Relaxed structures: SnSe2

One point defect at a time was put into a sheet of strained SnSe2: Sn-on-Se antisite; Sn vacancy. The perfect cell has 36 atoms. Its lattice was held, and the atoms relaxed.

A sheet of SnSe2, under +1.5% of biaxial strain in its plane, relaxed in PBEsol (GPAW):
36
Lattice="11.5655 6.6774 0 -11.5655 6.6774 0 0 0 16.1962" pbc="T T F"
Se 0 0 6.532
Se -5.783 3.339 6.532
Se -1.928 3.339 6.532
Se 1.928 3.339 6.532
Se 5.783 3.339 6.532
Se -7.71 6.677 6.532
Se -3.855 6.677 6.532
Se 0 6.677 6.532
Se 3.855 6.677 6.532
Se 7.71 6.677 6.532
Se -1.928 10.016 6.532
Se 1.928 10.016 6.532
Sn -1.928 1.113 8.099
Sn 1.928 1.113 8.099
Sn -7.71 4.452 8.099
Sn -3.855 4.452 8.099
Sn 0 4.452 8.099
Sn 3.855 4.452 8.099
Sn 7.71 4.452 8.099
Sn -5.783 7.79 8.099
Sn -1.928 7.79 8.099
Sn 1.928 7.79 8.099
Sn 5.783 7.79 8.099
Sn 0 11.129 8.099
Se -3.855 2.226 9.667
Se 0 2.226 9.667
Se 3.855 2.226 9.667
Se -9.638 5.564 9.667
Se -5.783 5.564 9.667
Se -1.928 5.564 9.667
Se 1.928 5.564 9.667
Se 5.783 5.564 9.667
Se 9.638 5.564 9.667
Se -3.855 8.903 9.667
Se 0 8.903 9.667
Se 3.855 8.903 9.667

A neutral Sn-on-Se antisite in a sheet of SnSe2, under +1.5% of biaxial strain in its plane, 36-atom cell, relaxed in PBEsol (GPAW):
36
Lattice="11.5655 6.6774 0 -11.5655 6.6774 0 0 0 16.1962" pbc="T T F"
Se -1.942 3.537 6.241
Se 0.04 6.958 6.304
Se 0.164 13.134 6.296
Se 1.959 3.389 6.469
Se 3.919 6.681 6.522
Se 7.681 6.668 6.481
Se -1.913 10.08 6.548
Se 2.035 10.07 6.533
Se -5.778 3.385 6.588
Se -3.855 6.708 6.559
Se -5.726 10.022 6.565
Se -7.77 6.764 6.733
Sn -1.717 1.172 7.372
Sn 0.089 4.759 7.625
Sn 3.879 4.446 8.097
Sn -3.831 4.483 8.091
Sn 5.815 7.795 8.128
Sn -1.906 7.86 8.056
Sn 2.018 7.861 8.059
Sn -3.828 11.137 8.146
Sn 0.081 11.136 8.107
Sn -7.673 4.483 8.21
Sn -5.774 7.829 8.203
Sn 1.879 1.127 8.398
Se -1.707 5.409 9.49
Se 1.861 5.57 9.533
Se 0.046 8.868 9.623
Se -5.699 5.587 9.738
Se 5.821 5.579 9.671
Se -3.781 8.879 9.71
Se 3.903 8.871 9.704
Se -4.003 2.363 9.819
Se 4.027 2.375 9.804
Se -1.884 12.027 9.845
Se 1.953 11.997 9.833
Sn -1.498 1.338 10.199

A neutral Sn vacancy in a sheet of SnSe2, under +1.5% of biaxial strain in its plane, 36-atom cell, relaxed in PBEsol (GPAW):
35
Lattice="11.5655 6.6774 0 -11.5655 6.6774 0 0 0 16.1962" pbc="T T F"
Se 11.068 6.496 6.04
Se -1.993 9.871 6.435
Se -1.956 3.448 6.518
Se 7.616 6.674 6.489
Se 2.011 9.938 6.453
Se 2.3 2.877 6.634
Se -0.028 6.482 6.608
Se 3.801 6.53 6.643
Se 5.699 10.049 6.558
Se -4.039 6.703 6.7
Se -5.702 9.982 6.68
Se -8.536 7.385 6.899
Sn -0.042 11.207 7.68
Sn -1.863 1.098 7.894
Sn -3.901 4.45 8.148
Sn 1.885 7.688 8.102
Sn 5.803 7.732 8.125
Sn -1.924 7.803 8.134
Sn -3.793 11.152 8.121
Sn 3.834 10.917 8.213
Sn 3.939 4.335 8.338
Sn -0.167 4.392 8.345
Sn -5.72 7.941 8.486
Se -9.465 6.274 8.855
Se 0.078 2.042 9.438
Se 0.093 9.05 9.531
Se -1.779 12.233 9.522
Se -3.794 2.203 9.603
Se -5.872 5.521 9.721
Se 1.886 5.484 9.728
Se 3.812 8.828 9.747
Se -1.994 5.617 9.785
Se 5.879 5.622 9.76
Se -3.669 8.962 9.816
Se 4.136 2.39 10.066
